Relaxed structures: Tl3SbCl6

In Tl3SbCl6 at 6 GPa, every Cl atom was replaced by Br or I. Each began in the structure of Tl3SbCl6, and the atoms and the lattice relaxed at 6 GPa within its symmetry.

Tl3SbBr6 (Fm-3m), at 6 GPa, relaxed in PBE (Quantum ESPRESSO):
{"group": "Fm-3m", "cell": {"a": 10.982}, "sites": [["Br", "24e", 0, 0, 0.2443], ["Sb", "4a", 0, 0, 0], ["Tl", "4b", 0, 0, 0.5], ["Tl", "8c", 0.25, 0.25, 0.25]]}

Tl3SbI6 (Fm-3m), at 6 GPa, relaxed in PBE (Quantum ESPRESSO):
{"group": "Fm-3m", "cell": {"a": 11.565}, "sites": [["I", "24e", 0, 0, 0.2465], ["Sb", "4a", 0, 0, 0], ["Tl", "4b", 0, 0, 0.5], ["Tl", "8c", 0.25, 0.25, 0.25]]}
